Crystal record: GaTaO4 (Cmc21)

This crystal was modelled from TlTaO4 (Cmc21; itself made from LaTaO4 by substitution) by replacing Tl by Ga.

The geometry is from PBE (VASP, 520 eV cutoff) under symmetry constraints. Single-point runs followed with the hybrid HSE06@PBE (GPAW) and SCAN (VASP). Values from the machine-learned potential SevenNet-l3i5 follow a separate relaxation.

Computing times, on virtual CPUs of a shared server
Method | k-points | One run
PBE (VASP) | 7×7×4 | not given
SCAN (VASP) | 7×7×4 | not given
HSE06@PBE (GPAW) | 4×4×3 | 10 min on 4 CPUs
SevenNet-l3i5 | n/a | 1.2 s on 1 CPU
One run is the wall time to compute the 12-atom cell from scratch, at fixed geometry with those k-points, plus any analysis of its bands, orbitals and charges, which differs between methods.

An atom moved by 1.1 Å as the cell relaxed, so its bonds may not be those that it was built with.

data_GaTaO4
_symmetry_space_group_name_H-M 'Cmc21'
_symmetry_Int_Tables_number 36
_cell_length_a 3.728
_cell_length_b 16.148
_cell_length_c 5.172
_cell_angle_alpha 90
_cell_angle_beta 90
_cell_angle_gamma 90
loop_
_atom_site_label
_atom_site_fract_x
_atom_site_fract_y
_atom_site_fract_z
O1 0 0.1191 0.8692
O2 0 0.5126 0.085
O3 0 0.2709 0.3891
O4 0 0.6476 0.4444
Ta1 0 0.414 0.2585
Ga1 0 0.2379 0.0204

Ta has 6 O at 1.83 to 2.41 Å; Ga has 5 O at 1.89 to 2.07 Å.

Band gap (eV): PBE gives 2.40, HSE06@PBE gives 3.89, SCAN gives 2.81
Formation energy (eV/atom): PBE gives −2.258, SevenNet-l3i5 gives −2.241
Volume per atom (Å³): PBE gives 12.97, SevenNet-l3i5 gives 12.90
Harmonic-mean electron mass (m_e): PBE gives 0.667

In PBE the gap is nearly direct; the valence edge is mainly O p.

A sample of this composition has been made, with a cell that fits P2/c (Wei et al., 2022).

At 0 K, SevenNet-l3i5 finds it unstable against strain.